Relaxed structures: LaTiO3

In LaTiO3, one Ti atom in 8 was replaced by Mn, Zr or Sn. All runs used one cell of 40 atoms, in which the atoms and the lattice relaxed.

LaTiO3 (Pnma), relaxed in r2SCAN+D3(BJ):
{"group": "Pnma", "cell": {"a": 5.566, "b": 7.878, "c": 5.543}, "sites": [["La", "4c", 0.036, 0.75, 0.4958], ["O", "4c", 0.0084, 0.25, 0.0609], ["O", "8d", 0.2133, 0.0321, 0.7125], ["Ti", "4a", 0, 0, 0]]}

Mn substituting for Ti in LaTiO3 (Pnma), 1 in 8, spin-polarized, relaxed in r2SCAN:
{"group": "P-1", "cell": {"a": 7.913, "b": 7.94, "c": 9.705, "alpha": 65.97, "beta": 66.04, "gamma": 89.7}, "sites": [["La", "2i", 0.1417, 0.6448, 0.7507], ["La", "2i", 0.1541, 0.1444, 0.7506], ["La", "2i", 0.35, 0.3543, 0.2502], ["La", "2i", 0.3536, 0.8449, 0.2496], ["Mn", "1h", 0.5, 0.5, 0.5], ["O", "2i", 0.0227, 0.8127, 0.9584], ["O", "2i", 0.0277, 0.7367, 0.5345], ["O", "2i", 0.0867, 0.6663, 0.2487], ["O", "2i", 0.1677, 0.092, 0.2505], ["O", "2i", 0.1894, 0.4778, 0.0397], ["O", "2i", 0.2352, 0.0253, 0.5364], ["O", "2i", 0.2612, 0.476, 0.4559], ["O", "2i", 0.3112, 0.0204, 0.9616], ["O", "2i", 0.3225, 0.4039, 0.7583], ["O", "2i", 0.4037, 0.8282, 0.7466], ["O", "2i", 0.4777, 0.6897, 0.0375], ["O", "2i", 0.4786, 0.7852, 0.4529], ["Ti", "1b", 0, 0, 0.5], ["Ti", "1f", 0.5, 0, 0.5], ["Ti", "1g", 0, 0.5, 0.5], ["Ti", "2i", 0.2488, 0.7492, 0.9991], ["Ti", "2i", 0.2498, 0.2484, 0.0016]]}

Mn substituting for Ti in LaTiO3 (Pnma), 1 in 8, spin-polarized, relaxed in PBEsol:
{"group": "P-1", "cell": {"a": 7.849, "b": 7.858, "c": 9.596, "alpha": 113.91, "beta": 113.78, "gamma": 90.69}, "sites": [["La", "2i", 0.0995, 0.1445, 0.2508], ["La", "2i", 0.1068, 0.6548, 0.2524], ["La", "2i", 0.393, 0.8553, 0.7505], ["La", "2i", 0.3963, 0.36, 0.7495], ["Mn", "1b", 0, 0, 0.5], ["O", "2i", 0.0185, 0.8034, 0.0362], ["O", "2i", 0.068, 0.7639, 0.5429], ["O", "2i", 0.0887, 0.5923, 0.7503], ["O", "2i", 0.1609, 0.1772, 0.7579], ["O", "2i", 0.2331, 0.5186, 0.039], ["O", "2i", 0.2361, 0.0223, 0.4546], ["O", "2i", 0.2645, 0.4703, 0.5296], ["O", "2i", 0.2664, 0.9827, 0.9647], ["O", "2i", 0.3505, 0.3376, 0.2502], ["O", "2i", 0.419, 0.8974, 0.2498], ["O", "2i", 0.4407, 0.733, 0.4682], ["O", "2i", 0.4811, 0.6979, 0.9636], ["Ti", "1f", 0.5, 0, 0.5], ["Ti", "1g", 0, 0.5, 0.5], ["Ti", "1h", 0.5, 0.5, 0.5], ["Ti", "2i", 0.2504, 0.7483, 0.9999], ["Ti", "2i", 0.2506, 0.2505, 0.002]]}

Zr substituting for Ti in LaTiO3 (Pnma), 1 in 8, relaxed in r2SCAN:
{"group": "P-1", "cell": {"a": 7.943, "b": 7.952, "c": 9.711, "alpha": 114.01, "beta": 113.74, "gamma": 90.6}, "sites": [["La", "2i", 0.1462, 0.5955, 0.2455], ["La", "2i", 0.1556, 0.1103, 0.2469], ["La", "2i", 0.357, 0.4037, 0.7559], ["La", "2i", 0.3637, 0.8966, 0.7559], ["O", "2i", 0.0169, 0.2316, 0.0357], ["O", "2i", 0.0245, 0.7246, 0.4577], ["O", "2i", 0.0965, 0.0784, 0.755], ["O", "2i", 0.163, 0.6536, 0.7496], ["O", "2i", 0.1977, 0.4804, 0.966], ["O", "2i", 0.2328, 0.441, 0.4681], ["O", "2i", 0.2766, 0.0664, 0.5421], ["O", "2i", 0.3065, 0.0179, 0.0363], ["O", "2i", 0.3344, 0.8493, 0.2506], ["O", "2i", 0.4014, 0.406, 0.2501], ["O", "2i", 0.4732, 0.7659, 0.5321], ["O", "2i", 0.4834, 0.269, 0.9655], ["Ti", "1f", 0.5, 0, 0.5], ["Ti", "1g", 0, 0.5, 0.5], ["Ti", "1h", 0.5, 0.5, 0.5], ["Ti", "2i", 0.2492, 0.7485, 0.9999], ["Ti", "2i", 0.2505, 0.2496, 0.0005], ["Zr", "1b", 0, 0, 0.5]]}

Zr substituting for Ti in LaTiO3 (Pnma), 1 in 8, relaxed in PBEsol:
{"group": "P-1", "cell": {"a": 7.89, "b": 7.897, "c": 9.633, "alpha": 113.89, "beta": 113.65, "gamma": 90.91}, "sites": [["La", "2i", 0.1465, 0.5945, 0.2453], ["La", "2i", 0.1573, 0.1104, 0.2471], ["La", "2i", 0.356, 0.4052, 0.756], ["La", "2i", 0.3625, 0.8988, 0.7555], ["O", "2i", 0.0166, 0.2315, 0.0356], ["O", "2i", 0.025, 0.7239, 0.4569], ["O", "2i", 0.0965, 0.0774, 0.7556], ["O", "2i", 0.1628, 0.6537, 0.7498], ["O", "2i", 0.1974, 0.4802, 0.9659], ["O", "2i", 0.233, 0.4406, 0.4688], ["O", "2i", 0.2779, 0.0679, 0.543], ["O", "2i", 0.3072, 0.018, 0.0365], ["O", "2i", 0.3338, 0.8501, 0.2506], ["O", "2i", 0.4003, 0.4056, 0.2501], ["O", "2i", 0.4721, 0.7654, 0.5316], ["O", "2i", 0.4833, 0.2693, 0.9651], ["Ti", "1f", 0.5, 0, 0.5], ["Ti", "1g", 0, 0.5, 0.5], ["Ti", "1h", 0.5, 0.5, 0.5], ["Ti", "2i", 0.2492, 0.7487, 0.9999], ["Ti", "2i", 0.2505, 0.2494, 0.0005], ["Zr", "1b", 0, 0, 0.5]]}

Sn substituting for Ti in LaTiO3 (Pnma), 1 in 8, relaxed in r2SCAN:
{"group": "P-1", "cell": {"a": 7.938, "b": 7.956, "c": 9.694, "alpha": 114.05, "beta": 113.75, "gamma": 90.65}, "sites": [["La", "2i", 0.1482, 0.5965, 0.2447], ["La", "2i", 0.1577, 0.1138, 0.2465], ["La", "2i", 0.3561, 0.4061, 0.7569], ["La", "2i", 0.365, 0.8977, 0.7561], ["O", "2i", 0.0164, 0.2317, 0.034], ["O", "2i", 0.0233, 0.7282, 0.4534], ["O", "2i", 0.089, 0.0682, 0.7481], ["O", "2i", 0.1629, 0.6538, 0.7478], ["O", "2i", 0.1972, 0.4798, 0.9652], ["O", "2i", 0.2313, 0.4446, 0.4674], ["O", "2i", 0.2746, 0.0671, 0.5495], ["O", "2i", 0.3057, 0.0173, 0.0338], ["O", "2i", 0.3353, 0.8514, 0.2519], ["O", "2i", 0.4012, 0.4031, 0.2494], ["O", "2i", 0.4771, 0.7669, 0.5315], ["O", "2i", 0.4824, 0.2685, 0.9645], ["Sn", "1b", 0, 0, 0.5], ["Ti", "1f", 0.5, 0, 0.5], ["Ti", "1g", 0, 0.5, 0.5], ["Ti", "1h", 0.5, 0.5, 0.5], ["Ti", "2i", 0.2491, 0.7486, 0.9994], ["Ti", "2i", 0.2509, 0.2506, 0]]}

Sn substituting for Ti in LaTiO3 (Pnma), 1 in 8, relaxed in PBEsol:
{"group": "P-1", "cell": {"a": 7.888, "b": 7.907, "c": 9.617, "alpha": 113.69, "beta": 113.86, "gamma": 91.03}, "sites": [["La", "2i", 0.0981, 0.1513, 0.2423], ["La", "2i", 0.1083, 0.6437, 0.2438], ["La", "2i", 0.4051, 0.8514, 0.7561], ["La", "2i", 0.4142, 0.369, 0.7538], ["O", "2i", 0.0187, 0.8047, 0.0363], ["O", "2i", 0.073, 0.7749, 0.5491], ["O", "2i", 0.0849, 0.5937, 0.748], ["O", "2i", 0.1607, 0.1844, 0.7491], ["O", "2i", 0.2252, 0.0174, 0.4473], ["O", "2i", 0.2273, 0.5164, 0.0337], ["O", "2i", 0.263, 0.4754, 0.5313], ["O", "2i", 0.2675, 0.9854, 0.965], ["O", "2i", 0.3497, 0.3475, 0.249], ["O", "2i", 0.418, 0.8987, 0.2519], ["O", "2i", 0.445, 0.7358, 0.4696], ["O", "2i", 0.4822, 0.6983, 0.9663], ["Sn", "1b", 0, 0, 0.5], ["Ti", "1f", 0.5, 0, 0.5], ["Ti", "1g", 0, 0.5, 0.5], ["Ti", "1h", 0.5, 0.5, 0.5], ["Ti", "2i", 0.2487, 0.249, 0.9994], ["Ti", "2i", 0.2505, 0.7506, 0.9994]]}

Sn substituting for Ti in LaTiO3 (Pnma), 1 in 8, relaxed in r2SCAN+D3(BJ):
{"group": "P-1", "cell": {"a": 7.909, "b": 7.927, "c": 9.667, "alpha": 113.84, "beta": 114.02, "gamma": 90.54}, "sites": [["La", "2i", 0.1, 0.1489, 0.2432], ["La", "2i", 0.1097, 0.6409, 0.2443], ["La", "2i", 0.4035, 0.8527, 0.7556], ["La", "2i", 0.4105, 0.3676, 0.7535], ["O", "2i", 0.0179, 0.8036, 0.0355], ["O", "2i", 0.0699, 0.7745, 0.5464], ["O", "2i", 0.086, 0.5938, 0.7479], ["O", "2i", 0.1593, 0.1791, 0.7481], ["O", "2i", 0.2253, 0.0178, 0.4509], ["O", "2i", 0.2281, 0.5163, 0.0332], ["O", "2i", 0.2637, 0.4769, 0.5319], ["O", "2i", 0.2677, 0.9853, 0.9653], ["O", "2i", 0.3479, 0.3473, 0.2493], ["O", "2i", 0.4158, 0.9004, 0.2518], ["O", "2i", 0.4461, 0.7359, 0.4693], ["O", "2i", 0.4829, 0.6983, 0.9667], ["Sn", "1b", 0, 0, 0.5], ["Ti", "1f", 0.5, 0, 0.5], ["Ti", "1g", 0, 0.5, 0.5], ["Ti", "1h", 0.5, 0.5, 0.5], ["Ti", "2i", 0.2489, 0.2494, 0.9997], ["Ti", "2i", 0.2502, 0.7507, 0.9993]]}
